Relaxed structures: ZnSiAsSb

Films of ZnSiAsSb with (11-20) faces were cut to different thicknesses. Each has the bulk's composition, and bare surfaces. Indices refer to the conventional cell of the ordered crystal (R3m). The in-plane lattice was held at the bulk's, and all atoms relaxed.

The (11-20) surface of ZnSiAsSb (R3m), 4.1 Å film, relaxed in PBEsol (VASP):
8
Lattice="7.0863 -0.0005 0 -2.3713 6.6931 0 0 0 15.0497" pbc="T T F"
As 0.993 4.348 6.137
Sb 5.745 0.939 6.381
Si -0.802 3.341 7.126
Zn 1.129 6.431 7.346
Zn 2.315 3.084 7.703
Si -1.988 6.687 7.924
Sb 4.56 4.286 8.668
As 2.179 1.001 8.912

The (11-20) surface of ZnSiAsSb (R3m), 6.1 Å film, relaxed in PBEsol (VASP):
12
Lattice="7.0863 -0.0005 0 -2.3713 6.6931 0 0 0 17.0993" pbc="T T F"
As 1.186 4.17 6.228
Sb 5.907 0.904 6.367
Zn 1.17 6.433 7.02
Si -0.662 3.253 7.286
Si -0.029 0.196 8.55
As 2.189 1.01 8.55
Zn 1.808 3.445 8.55
Sb 4.397 4.313 8.55
Si -0.662 3.253 9.813
Zn 1.17 6.433 10.08
Sb 5.907 0.904 10.732
As 1.186 4.17 10.872

The (11-20) surface of ZnSiAsSb (R3m), 8.2 Å film, relaxed in PBEsol (VASP):
16
Lattice="7.0863 -0.0005 0 -2.3713 6.6931 0 0 0 19.149" pbc="T T F"
As 1.166 4.208 6.128
Sb 5.98 0.807 6.33
Si -0.722 3.276 6.944
Zn 1.247 6.447 7.082
Zn 1.903 3.36 8.388
Si 0.097 0.141 8.518
Sb 4.552 4.22 8.528
As 2.279 0.965 8.654
As 1.094 4.311 10.495
Sb 5.738 0.873 10.621
Si -1.089 3.488 10.631
Zn 3.089 0.014 10.761
Zn 2.433 3.101 12.067
Si -1.907 6.622 12.205
Sb 4.794 4.153 12.819
As 2.351 0.862 13.021
